Relaxed structures: AlN

In AlN, a fraction x of the Al atoms was replaced by In. Every composition used one cell of 8 atoms with 4 of these sites, and the atoms and the lattice relaxed.

Al3InN4 (Pm-3m), relaxed in PBEsol (VASP):
{"group": "Pm-3m", "cell": {"a": 4.252}, "sites": [["Al", "3d", 0, 0, 0.5], ["In", "1b", 0.5, 0.5, 0.5], ["N", "1a", 0, 0, 0], ["N", "3c", 0, 0.5, 0.5]]}

AlInN2 (P4/mmm), relaxed in PBEsol (VASP):
{"group": "P4/mmm", "cell": {"a": 3.119, "c": 4.41}, "sites": [["Al", "1c", 0.5, 0.5, 0], ["In", "1b", 0, 0, 0.5], ["N", "1a", 0, 0, 0], ["N", "1d", 0.5, 0.5, 0.5]]}
